Crystal record: AlB3N3P (Amm2)

The starting structure is that of BN (F-43m), with 1/4 of the N replaced by P and 1/4 of the B replaced by Al in one ordered arrangement.

We optimised the atoms and lattice with plane-wave r2SCAN in VASP, keeping the symmetry. For comparison we relaxed it with PBEsol (VASP).

Computing times, on virtual CPUs of a shared Intel Xeon server
Method | k-points | One run
r2SCAN (VASP) | 15×8×8 | 2.8 min on 1 CPU
PBEsol (VASP) | 15×8×8 | 87 s on 1 CPU
SCAN (VASP) | 15×8×8 | 2.1 min on 2 CPUs
HSE06 (VASP) | 12×6×6 | 4.4 min on 16 CPUs
HSEsol (VASP) | 12×6×6 | 4.8 min on 16 CPUs
RPA@r2SCAN (VASP) | n/a | 37 min on 16 CPUs
One run is the wall time to compute the 8-atom cell from scratch, at fixed geometry with those k-points, plus any analysis of its bands, orbitals and charges, which differs between methods. HSE06 (VASP) takes its exact exchange from every second k-point along each axis. HSEsol (VASP) takes its exact exchange from every second k-point along each axis. The RPA's time for a cell covers about twenty starts of its program, on the primitive cell and several k-meshes, which count as one run.

A machine-learned potential finds that this structure, once disturbed, distorts and gains at least 364 meV per atom. The formation energy's elemental references include orthorhombic P. Optical values are for the mean permittivity over polarisations, from direct transitions, broadened by 0.1 eV or more, and lack excitons, local fields and phonons. They have a k-mesh of their own (28×16×16), which can leave them a few per cent off. Free electrons have Gaussian fillings of 0.2 eV here, and an assumed damping of 0.1 eV. In tests on transparent crystals, the index at 589 nm was typically 11% too high in PBEsol and 6% too high in r2SCAN. In tests on known metals, the reflectance of orange or red light was typically 5 points off, but up to 30 in coloured ones such as copper and gold.

The crystal is orthorhombic (Amm2). Its primitive cell in extended XYZ format, in Å:
8
Lattice="2.5677 0 0 0 3.4651 3.8714 0 -3.4651 3.8714" pbc="T T T"
B 0 0 7.473
B 1.284 1.066 1.547
B 1.284 -1.066 1.547
N 0 -2.176 4.733
N 0 2.176 4.733
N 1.284 0 6.593
Al 0 0 5.105
P 1.284 0 3.112

Property | Method and value
Formation energy (eV/atom) | r2SCAN gives −0.437, PBEsol gives −0.460
Volume per atom (Å³) | r2SCAN gives 8.61, PBEsol gives 8.52
Reflectance at 589 nm (%) | r2SCAN gives 11.4, PBEsol gives 27.0
Refractive index at 589 nm | r2SCAN gives 1.93, PBEsol gives 2.94

It has no band gap in r2SCAN, and the states at the Fermi level are mainly B p and N p. It has none in HSE06 or HSEsol either. With 20×10×10 k-points in place of 15×8×8, r2SCAN gives a reflectance at 589 nm of 17.2% and a refractive index at 589 nm of 2.38. Local-orbital PBEsol in the program SIESTA disagrees on the formation energy, giving −0.594 eV/atom. The tight-binding model GFN1-xTB has no result, as it relaxes the crystal to another structure.

At 0 K, the machine-learned potential SevenNet-0 finds no imaginary vibration at the zone centre. The RPA's numerical error is about 5 meV per atom in a crystal with a clear gap and 15 in one without, or at times three times that, so it doesn't resolve smaller differences. In RPA@r2SCAN (VASP), at the r2SCAN geometry, this crystal's formation energy from the elements is −0.359 eV/atom.